Relaxed structures: Zr6Ru5Pd

Films of Zr6Ru5Pd with (001) faces were cut to different thicknesses. Each has the bulk's composition, and bare surfaces. Indices refer to the conventional cell of the ordered crystal (Immm). On the cubic axes of the simpler crystal in which Ru and Pd aren't told apart, (001) is of the type {110}. The in-plane lattice was held at the bulk's, and all atoms relaxed.

Zr6Ru5Pd (Immm), relaxed in PBEsol:
{"group": "Immm", "cell": {"a": 4.593, "b": 6.475, "c": 13.769}, "sites": [["Pd", "2c", 0, 0, 0.5], ["Ru", "2b", 0, 0.5, 0.5], ["Ru", "4i", 0, 0, 0.1664], ["Ru", "4j", 0, 0.5, 0.1667], ["Zr", "4g", 0, 0.2453, 0], ["Zr", "8l", 0, 0.2518, 0.3315]]}

The (001) surface of Zr6Ru5Pd (Immm), 6.9 Å film, relaxed in r2SCAN:
12
Lattice="6.5303 0 0 0 4.6327 0 0 0 17.6411" pbc="T T F"
Zr 1.67 0 6.454
Zr 4.861 0 6.454
Ru 0 2.316 6.68
Ru 3.265 2.316 6.673
Pd 0 0 8.821
Ru 3.265 0 8.821
Zr 1.644 2.316 8.821
Zr 4.886 2.316 8.821
Ru 0 2.316 10.961
Ru 3.265 2.316 10.968
Zr 1.67 0 11.187
Zr 4.861 0 11.187

The (001) surface of Zr6Ru5Pd (Immm), 6.9 Å film, relaxed in PBEsol:
12
Lattice="6.4752 0 0 0 4.5931 0 0 0 17.6411" pbc="T T F"
Zr 1.653 0 6.473
Zr 4.822 0 6.473
Ru 0 2.297 6.696
Ru 3.238 2.297 6.686
Pd 0 0 8.821
Ru 3.238 0 8.821
Zr 1.631 2.297 8.821
Zr 4.844 2.297 8.821
Ru 0 2.297 10.945
Ru 3.238 2.297 10.955
Zr 1.653 0 11.168
Zr 4.822 0 11.168

The (001) surface of Zr6Ru5Pd (Immm), 13.8 Å film, relaxed in r2SCAN:
24
Lattice="6.5303 0 0 0 4.6327 0 0 0 24.5254" pbc="T T F"
Zr 1.665 0 6.391
Zr 4.866 0 6.391
Ru 0 2.316 6.703
Ru 3.265 2.316 6.67
Zr 1.655 2.316 8.747
Zr 4.875 2.316 8.747
Pd 0 0 8.801
Ru 3.265 0 8.769
Zr 1.644 0 11.123
Zr 4.886 0 11.123
Ru 0 2.316 11.141
Ru 3.265 2.316 11.119
Ru 0 0 13.406
Ru 3.265 0 13.384
Zr 1.621 2.316 13.403
Zr 4.91 2.316 13.403
Pd 3.265 2.316 15.725
Zr 1.61 0 15.778
Zr 4.92 0 15.778
Ru 0 2.316 15.756
Ru 3.265 0 17.823
Ru 0 0 17.856
Zr 1.601 2.316 18.134
Zr 4.93 2.316 18.134

The (001) surface of Zr6Ru5Pd (Immm), 13.8 Å film, relaxed in PBEsol:
24
Lattice="6.4752 0 0 0 4.5931 0 0 0 24.5254" pbc="T T F"
Zr 1.65 0 6.446
Zr 4.825 0 6.446
Ru 0 2.297 6.747
Ru 3.238 2.297 6.711
Pd 0 0 8.816
Ru 3.238 0 8.79
Zr 1.642 2.297 8.786
Zr 4.833 2.297 8.786
Zr 1.63 0 11.134
Zr 4.845 0 11.134
Ru 0 2.297 11.14
Ru 3.238 2.297 11.126
Ru 0 0 13.399
Ru 3.238 0 13.385
Zr 1.608 2.297 13.391
Zr 4.867 2.297 13.391
Zr 1.595 0 15.739
Zr 4.88 0 15.739
Ru 0 2.297 15.735
Pd 3.238 2.297 15.71
Ru 0 0 17.815
Ru 3.238 0 17.779
Zr 1.588 2.297 18.079
Zr 4.887 2.297 18.079

The (001) surface of Zr6Ru5Pd (Immm), 20.7 Å film, relaxed in r2SCAN:
36
Lattice="6.5303 0 0 0 4.6327 0 0 0 31.4097" pbc="T T F"
Zr 1.663 0 6.358
Zr 4.868 0 6.358
Ru 3.265 2.316 6.642
Ru 0 2.316 6.673
Ru 3.265 0 8.744
Zr 1.655 2.316 8.717
Zr 4.876 2.316 8.717
Pd 0 0 8.764
Zr 1.644 0 11.089
Zr 4.886 0 11.089
Ru 0 2.316 11.109
Ru 3.265 2.316 11.09
Ru 0 0 13.396
Ru 3.265 0 13.382
Zr 1.621 2.316 13.363
Zr 4.909 2.316 13.363
Zr 1.601 0 15.705
Zr 4.929 0 15.705
Ru 0 2.316 15.705
Pd 3.265 2.316 15.705
Ru 0 0 18.013
Ru 3.265 0 18.028
Zr 1.621 2.316 18.047
Zr 4.909 2.316 18.047
Zr 1.644 0 20.321
Zr 4.886 0 20.321
Ru 0 2.316 20.301
Ru 3.265 2.316 20.319
Pd 0 0 22.646
Ru 3.265 0 22.665
Zr 1.655 2.316 22.692
Zr 4.876 2.316 22.692
Ru 0 2.316 24.737
Ru 3.265 2.316 24.767
Zr 1.663 0 25.051
Zr 4.868 0 25.051

The (001) surface of Zr6Ru5Pd (Immm), 20.7 Å film, relaxed in PBEsol:
36
Lattice="6.4752 0 0 0 4.5931 0 0 0 31.4097" pbc="T T F"
Zr 1.648 0 6.444
Zr 4.827 0 6.444
Ru 0 2.297 6.745
Ru 3.238 2.297 6.711
Pd 0 0 8.813
Ru 3.238 0 8.795
Zr 1.642 2.297 8.784
Zr 4.834 2.297 8.784
Zr 1.63 0 11.133
Zr 4.845 0 11.133
Ru 0 2.297 11.139
Ru 3.238 2.297 11.125
Ru 0 0 13.411
Ru 3.238 0 13.404
Zr 1.607 2.297 13.385
Zr 4.868 2.297 13.385
Zr 1.587 0 15.705
Zr 4.888 0 15.705
Ru 0 2.297 15.705
Pd 3.238 2.297 15.705
Ru 0 0 17.998
Ru 3.238 0 18.006
Zr 1.607 2.297 18.025
Zr 4.868 2.297 18.025
Zr 1.63 0 20.277
Zr 4.845 0 20.277
Ru 0 2.297 20.271
Ru 3.238 2.297 20.284
Pd 0 0 22.596
Ru 3.238 0 22.615
Zr 1.642 2.297 22.625
Zr 4.834 2.297 22.625
Ru 0 2.297 24.664
Ru 3.238 2.297 24.699
Zr 1.648 0 24.965
Zr 4.827 0 24.965
